Relaxed structures: Cu2CdSnTe4

In Cu2CdSnTe4, one Cd atom in 5 was replaced by Sb or Tl. All runs used one cell of 40 atoms, in which the atoms and the lattice relaxed.

Cu2CdSnTe4 (I-42m), relaxed in PBEsol (our DFT code):
{"group": "I-42m", "cell": {"a": 6.192, "c": 12.304}, "sites": [["Cd", "2a", 0, 0, 0], ["Cu", "4d", 0, 0.5, 0.25], ["Sn", "2b", 0, 0, 0.5], ["Te", "8i", 0.2493, 0.2493, 0.1435]]}

Cu2CdSnTe4 (I-42m), relaxed in HSE06 (VASP):
{"group": "I-42m", "cell": {"a": 6.265, "c": 12.385}, "sites": [["Cd", "2a", 0, 0, 0], ["Cu", "4d", 0, 0.5, 0.25], ["Sn", "2b", 0, 0, 0.5], ["Te", "8i", 0.2457, 0.2457, 0.6395]]}

Sb substituting for Cd in Cu2CdSnTe4 (I-42m), 1 in 5, relaxed in r2SCAN (our DFT code):
{"group": "I-4", "cell": {"a": 14.036, "c": 12.484}, "sites": [["Cd", "8g", 0.1004, 0.3006, 0.5], ["Cu", "2c", 0, 0.5, 0.25], ["Cu", "2d", 0, 0.5, 0.75], ["Cu", "8g", 0.1001, 0.797, 0.2544], ["Cu", "8g", 0.1016, 0.7989, 0.7452], ["Sb", "2a", 0, 0, 0], ["Sn", "2b", 0, 0, 0.5], ["Sn", "8g", 0.0993, 0.3011, 0.0012], ["Te", "8g", 0.0497, 0.15, 0.3595], ["Te", "8g", 0.05, 0.65, 0.1432], ["Te", "8g", 0.0503, 0.6486, 0.6411], ["Te", "8g", 0.0527, 0.157, 0.8475], ["Te", "8g", 0.2485, 0.7512, 0.8584]]}

Sb substituting for Cd in Cu2CdSnTe4 (I-42m), 1 in 5, relaxed in PBEsol (our DFT code):
{"group": "I-4", "cell": {"a": 13.891, "c": 12.386}, "sites": [["Cd", "8g", 0.1, 0.3013, 0.5004], ["Cu", "2c", 0, 0.5, 0.25], ["Cu", "2d", 0, 0.5, 0.75], ["Cu", "8g", 0.0997, 0.7966, 0.2549], ["Cu", "8g", 0.1021, 0.7987, 0.7443], ["Sb", "2a", 0, 0, 0], ["Sn", "2b", 0, 0, 0.5], ["Sn", "8g", 0.099, 0.2995, 0.0011], ["Te", "8g", 0.0502, 0.1514, 0.3588], ["Te", "8g", 0.0503, 0.6483, 0.6422], ["Te", "8g", 0.0508, 0.6496, 0.1446], ["Te", "8g", 0.0521, 0.1554, 0.8444], ["Te", "8g", 0.248, 0.7499, 0.8569]]}

Sb substituting for Cd in Cu2CdSnTe4 (I-42m), 1 in 5, relaxed in r2SCAN+rVV10 (our DFT code):
{"group": "I-4", "cell": {"a": 13.947, "c": 12.425}, "sites": [["Cd", "8g", 0.1003, 0.3009, 0.5003], ["Cu", "2c", 0, 0.5, 0.25], ["Cu", "2d", 0, 0.5, 0.75], ["Cu", "8g", 0.1001, 0.7967, 0.2548], ["Cu", "8g", 0.1018, 0.799, 0.7447], ["Sb", "2a", 0, 0, 0], ["Sn", "2b", 0, 0, 0.5], ["Sn", "8g", 0.0989, 0.3004, 0.0011], ["Te", "8g", 0.0497, 0.1504, 0.3596], ["Te", "8g", 0.0503, 0.6499, 0.1435], ["Te", "8g", 0.0505, 0.6484, 0.6412], ["Te", "8g", 0.0525, 0.1566, 0.8463], ["Te", "8g", 0.2483, 0.7511, 0.8584]]}

Sb substituting for Cd in Cu2CdSnTe4 (I-42m), 1 in 5, relaxed in HSE06 (VASP):
{"group": "I-4", "cell": {"a": 14.106, "c": 12.405}, "sites": [["Cd", "8g", 0.1012, 0.299, 0.4991], ["Cu", "2c", 0, 0.5, 0.25], ["Cu", "2d", 0, 0.5, 0.75], ["Cu", "8g", 0.0996, 0.7977, 0.2526], ["Cu", "8g", 0.1015, 0.7993, 0.7471], ["Sb", "2a", 0, 0, 0], ["Sn", "2b", 0, 0, 0.5], ["Sn", "8g", 0.1004, 0.3046, 0.0018], ["Te", "8g", 0.049, 0.65, 0.1406], ["Te", "8g", 0.0492, 0.148, 0.3601], ["Te", "8g", 0.0493, 0.6496, 0.6401], ["Te", "8g", 0.0534, 0.1598, 0.8544], ["Te", "8g", 0.2477, 0.2501, 0.1398]]}

Tl substituting for Cd in Cu2CdSnTe4 (I-42m), 1 in 5, relaxed in r2SCAN (our DFT code):
{"group": "I-4", "cell": {"a": 14.037, "c": 12.415}, "sites": [["Cd", "8g", 0.1009, 0.2996, 0.4998], ["Cu", "2c", 0, 0.5, 0.25], ["Cu", "2d", 0, 0.5, 0.75], ["Cu", "8g", 0.0996, 0.7987, 0.2513], ["Cu", "8g", 0.1009, 0.7994, 0.7484], ["Sn", "2b", 0, 0, 0.5], ["Sn", "8g", 0.1, 0.3025, 0.0006], ["Te", "8g", 0.0495, 0.6498, 0.6418], ["Te", "8g", 0.0496, 0.1488, 0.3585], ["Te", "8g", 0.0496, 0.65, 0.1422], ["Te", "8g", 0.0523, 0.157, 0.8513], ["Te", "8g", 0.2485, 0.2504, 0.142], ["Tl", "2a", 0, 0, 0]]}

Tl substituting for Cd in Cu2CdSnTe4 (I-42m), 1 in 5, relaxed in PBEsol (our DFT code):
{"group": "I-4", "cell": {"a": 13.901, "c": 12.303}, "sites": [["Cd", "8g", 0.1006, 0.2997, 0.5], ["Cu", "2c", 0, 0.5, 0.25], ["Cu", "2d", 0, 0.5, 0.75], ["Cu", "8g", 0.0992, 0.7988, 0.2509], ["Cu", "8g", 0.1011, 0.7996, 0.7485], ["Sn", "2b", 0, 0, 0.5], ["Sn", "8g", 0.1004, 0.3026, 0.0011], ["Te", "8g", 0.0486, 0.6501, 0.6436], ["Te", "8g", 0.05, 0.1499, 0.3571], ["Te", "8g", 0.0507, 0.6495, 0.1436], ["Te", "8g", 0.0518, 0.1557, 0.8506], ["Te", "8g", 0.2498, 0.75, 0.3562], ["Tl", "2a", 0, 0, 0]]}

Tl substituting for Cd in Cu2CdSnTe4 (I-42m), 1 in 5, relaxed in r2SCAN+rVV10 (our DFT code):
{"group": "I-4", "cell": {"a": 13.953, "c": 12.344}, "sites": [["Cd", "8g", 0.1008, 0.2995, 0.4999], ["Cu", "2c", 0, 0.5, 0.25], ["Cu", "2d", 0, 0.5, 0.75], ["Cu", "8g", 0.0995, 0.7988, 0.2511], ["Cu", "8g", 0.1011, 0.7995, 0.7485], ["Sn", "2b", 0, 0, 0.5], ["Sn", "8g", 0.1001, 0.3025, 0.0007], ["Te", "8g", 0.0493, 0.6499, 0.6422], ["Te", "8g", 0.0497, 0.149, 0.3582], ["Te", "8g", 0.0499, 0.6499, 0.1424], ["Te", "8g", 0.0521, 0.1566, 0.8514], ["Te", "8g", 0.2488, 0.2504, 0.1423], ["Tl", "2a", 0, 0, 0]]}

Tl substituting for Cd in Cu2CdSnTe4 (I-42m), 1 in 5, relaxed in HSE06 (VASP):
{"group": "I-4", "cell": {"a": 14.065, "c": 12.388}, "sites": [["Cd", "8g", 0.1009, 0.2996, 0.4998], ["Cu", "2c", 0, 0.5, 0.25], ["Cu", "2d", 0, 0.5, 0.75], ["Cu", "8g", 0.0994, 0.7986, 0.2514], ["Cu", "8g", 0.101, 0.7996, 0.7484], ["Sn", "2b", 0, 0, 0.5], ["Sn", "8g", 0.1003, 0.3027, 0.0007], ["Te", "8g", 0.0483, 0.6505, 0.1399], ["Te", "8g", 0.0492, 0.1474, 0.3608], ["Te", "8g", 0.0508, 0.6495, 0.6398], ["Te", "8g", 0.0526, 0.1577, 0.8546], ["Te", "8g", 0.2473, 0.2508, 0.14], ["Tl", "2a", 0, 0, 0]]}
